Relaxed structures: AlP

In AlP, one Al atom in 16 was replaced by Zn, Ga or Cd. All runs used one cell of 32 atoms, in which the atoms and the lattice relaxed.

Zn substituting for Al in AlP (F-43m), 1 in 16, relaxed in PBEsol (VASP):
{"group": "I-43m", "cell": {"a": 10.932}, "sites": [["Al", "6b", 0, 0, 0.5], ["Al", "24g", 0.0013, 0.2492, 0.7508], ["P", "8c", 0.1243, 0.1243, 0.8757], ["P", "24g", 0.1248, 0.1248, 0.3746], ["Zn", "2a", 0, 0, 0]]}

Ga substituting for Al in AlP (F-43m), 1 in 16, relaxed in PBEsol (VASP):
{"group": "I-43m", "cell": {"a": 10.938}, "sites": [["Al", "6b", 0, 0, 0.5], ["Al", "24g", 0.0001, 0.2498, 0.2498], ["Ga", "2a", 0, 0, 0], ["P", "8c", 0.1247, 0.1247, 0.8753], ["P", "24g", 0.125, 0.3749, 0.6251]]}

Cd substituting for Al in AlP (F-43m), 1 in 16, relaxed in PBEsol (VASP):
{"group": "I-43m", "cell": {"a": 10.982}, "sites": [["Al", "6b", 0, 0, 0.5], ["Al", "24g", 0.0009, 0.2513, 0.7487], ["Cd", "2a", 0, 0, 0], ["P", "8c", 0.1319, 0.1319, 0.8681], ["P", "24g", 0.1238, 0.1238, 0.3744]]}
